Relaxed structures: CaCu3O4

In CaCu3O4, every Ca atom was replaced by Zn, Sr, Cd or Ba. Each began in the structure of CaCu3O4, and the atoms and the lattice relaxed within its symmetry.

CaCu3O4 (Pm-3n), relaxed in r2SCAN (VASP):
{"group": "Pm-3n", "cell": {"a": 5.551}, "sites": [["Ca", "2a", 0, 0, 0], ["Cu", "6c", 0, 0.5, 0.25], ["O", "8e", 0.25, 0.25, 0.25]]}

CaCu3O4 (Pm-3n), relaxed in PBEsol (VASP):
{"group": "Pm-3n", "cell": {"a": 5.525}, "sites": [["Ca", "2a", 0, 0, 0], ["Cu", "6c", 0, 0.5, 0.25], ["O", "8e", 0.25, 0.25, 0.25]]}

CaCu3O4 (Pm-3n), relaxed in LDA (Quantum ESPRESSO):
{"group": "Pm-3n", "cell": {"a": 5.454}, "sites": [["Ca", "2a", 0, 0, 0], ["Cu", "6c", 0, 0.5, 0.25], ["O", "8e", 0.25, 0.25, 0.25]]}

ZnCu3O4 (Pm-3n), unstable to distortion according to a learned potential, relaxed in PBEsol (VASP):
{"group": "Pm-3n", "cell": {"a": 5.421}, "sites": [["Cu", "6c", 0, 0.5, 0.25], ["O", "8e", 0.25, 0.25, 0.25], ["Zn", "2a", 0, 0, 0]]}

SrCu3O4 (Pm-3n), relaxed in PBEsol (VASP):
{"group": "Pm-3n", "cell": {"a": 5.648}, "sites": [["Cu", "6c", 0, 0.5, 0.25], ["O", "8e", 0.25, 0.25, 0.25], ["Sr", "2a", 0, 0, 0]]}

CdCu3O4 (Pm-3n), relaxed in PBEsol (VASP):
{"group": "Pm-3n", "cell": {"a": 5.529}, "sites": [["Cd", "2a", 0, 0, 0], ["Cu", "6c", 0, 0.5, 0.25], ["O", "8e", 0.25, 0.25, 0.25]]}

BaCu3O4 (Pm-3n), relaxed in PBEsol (VASP):
{"group": "Pm-3n", "cell": {"a": 5.816}, "sites": [["Ba", "2a", 0, 0, 0], ["Cu", "6c", 0, 0.5, 0.25], ["O", "8e", 0.25, 0.25, 0.25]]}

BaCu3O4 (Pm-3n), relaxed in LDA (Quantum ESPRESSO):
{"group": "Pm-3n", "cell": {"a": 5.765}, "sites": [["Ba", "2a", 0, 0, 0], ["Cu", "6c", 0, 0.5, 0.25], ["O", "8e", 0.25, 0.25, 0.25]]}

SrCu3O4 (Pm-3n), held on the lattice of CaCu3O4, relaxed in r2SCAN (VASP):
{"group": "Pm-3n", "cell": {"a": 5.551}, "sites": [["Cu", "6c", 0, 0.5, 0.25], ["O", "8e", 0.25, 0.25, 0.25], ["Sr", "2a", 0, 0, 0]]}

SrCu3O4 (Pm-3n), held on the lattice of CaCu3O4, relaxed in PBEsol (VASP):
{"group": "Pm-3n", "cell": {"a": 5.525}, "sites": [["Cu", "6c", 0, 0.5, 0.25], ["O", "8e", 0.25, 0.25, 0.25], ["Sr", "2a", 0, 0, 0]]}
